Computed properties of Mg3Y3PtPd2 (P-62m)

The starting structure is a calculated one from the Open Quantum Materials Database.

Structure relaxed by r2SCAN in our DFT code. Also run on that structure: the hybrid HSE06 (our DFT code). Relaxed separately: PBEsol (our DFT code) and the machine-learned potential PET-OMat-S.

Computing times, on virtual CPUs of a shared AMD EPYC server
Method | k-points | One run
r2SCAN (our DFT code) | 5×5×8 | 54 s on 1 CPU
r2SCAN (VASP) | 5×5×8 | not given
PBEsol (our DFT code) | 5×5×8 | 41 s on 1 CPU
MS-PBEl (VASP) | 5×5×8 | not given
r2SCAN+SOC (our DFT code) | 5×5×8 | 70 s on 2 CPUs
HSE06 (our DFT code) | 5×5×8 | 1.9 min on 6 CPUs
PET-OMat-S | n/a | under 1 s on 1 CPU
One run is the wall time to compute the 9-atom cell from scratch, at fixed geometry with those k-points, plus any analysis of its bands, orbitals and charges, which differs between methods.

HSE06 tends to make a metal's bands too wide and its moments too large, so a GGA is often nearer to measurement. The density of states is a broadened average over interpolated bands, and can be 20% or more from the value at the Fermi level itself.

Hexagonal, P-62m (No. 189), with a = 7.364 Å, c = 4.130 Å
Mg 3g (0, 0.7571, 1/2)
Y 3f (0, 0.4073, 0)
Pd 2d (1/3, 2/3, 1/2)
Pt 1a (0, 0, 0)

Property | Method and value
Formation energy (eV/atom) | r2SCAN gives −0.807, PBEsol gives −0.751, PET-OMat-S gives −0.781
Volume per atom (Å³) | r2SCAN gives 21.55, PBEsol gives 20.99, PET-OMat-S gives 21.76
Bulk modulus (GPa) | PBEsol gives 82, PET-OMat-S gives 73
Density of states at E_F (states/eV per atom) | r2SCAN gives 0.69, HSE06 gives 0.57, PBEsol gives 0.75
Shear modulus (GPa) | PBEsol gives 24, PET-OMat-S gives 23
Debye temperature from elasticity (K) | PBEsol gives 232, PET-OMat-S gives 228
Highest phonon at Γ (cm⁻¹) | PBEsol gives 293, PET-OMat-S gives 279

It has no band gap in r2SCAN. It has none in HSE06 either.

At 0 K, PBEsol finds no imaginary vibration at the zone centre.